Relaxed structures: LaMnSi

In LaMnSi, every La atom was replaced by Mg, Y or Ba. Each began in the structure of LaMnSi, and the atoms and the lattice relaxed within its symmetry.

LaMnSi (P4/nmm), spin-polarized, relaxed in r2SCAN+D3(BJ) (doubtful):
{"group": "P4/nmm", "origin": 2, "cell": {"a": 3.957, "c": 8.024}, "sites": [["La", "2c", 0.25, 0.25, 0.6777], ["Mn", "2a", 0.25, 0.75, 0], ["Si", "2c", 0.25, 0.25, 0.173]]}

LaMnSi (P4/nmm), spin-polarized, relaxed in rVV10:
{"group": "P4/nmm", "origin": 2, "cell": {"a": 4.034, "c": 7.701}, "sites": [["La", "2c", 0.25, 0.25, 0.6775], ["Mn", "2a", 0.25, 0.75, 0], ["Si", "2c", 0.25, 0.25, 0.1747]]}

MgMnSi (P4/nmm), spin-polarized, not the ground state, relaxed in r2SCAN+D3(BJ):
{"group": "P4/nmm", "origin": 2, "cell": {"a": 3.81, "c": 6.384}, "sites": [["Mg", "2c", 0.25, 0.25, 0.6627], ["Mn", "2a", 0.25, 0.75, 0], ["Si", "2c", 0.25, 0.25, 0.2313]]}

YMnSi (P4/nmm), spin-polarized, relaxed in r2SCAN+D3(BJ):
{"group": "P4/nmm", "origin": 2, "cell": {"a": 3.888, "c": 7.233}, "sites": [["Mn", "2a", 0.25, 0.75, 0], ["Si", "2c", 0.25, 0.25, 0.2047], ["Y", "2c", 0.25, 0.25, 0.6642]]}

YMnSi (P4/nmm), spin-polarized, relaxed in rVV10:
{"group": "P4/nmm", "origin": 2, "cell": {"a": 3.93, "c": 7.154}, "sites": [["Mn", "2a", 0.25, 0.75, 0], ["Si", "2c", 0.25, 0.25, 0.202], ["Y", "2c", 0.25, 0.25, 0.6679]]}

BaMnSi (P4/nmm), spin-polarized, relaxed in rVV10:
{"group": "P4/nmm", "origin": 2, "cell": {"a": 4.034, "c": 10.07}, "sites": [["Ba", "2c", 0.25, 0.25, 0.6985], ["Mn", "2a", 0.25, 0.75, 0], ["Si", "2c", 0.25, 0.25, 0.126]]}

YMnSi (P4/nmm), held on the lattice of LaMnSi, spin-polarized, relaxed in r2SCAN+D3(BJ):
{"group": "P4/nmm", "origin": 2, "cell": {"a": 3.954, "c": 8.06}, "sites": [["Mn", "2a", 0.25, 0.75, 0], ["Si", "2c", 0.25, 0.25, 0.1818], ["Y", "2c", 0.25, 0.25, 0.6848]]}

YMnSi (P4/nmm), held on the lattice of LaMnSi, spin-polarized, relaxed in rVV10:
{"group": "P4/nmm", "origin": 2, "cell": {"a": 4.033, "c": 7.712}, "sites": [["Mn", "2a", 0.25, 0.75, 0], ["Si", "2c", 0.25, 0.25, 0.1842], ["Y", "2c", 0.25, 0.25, 0.6905]]}
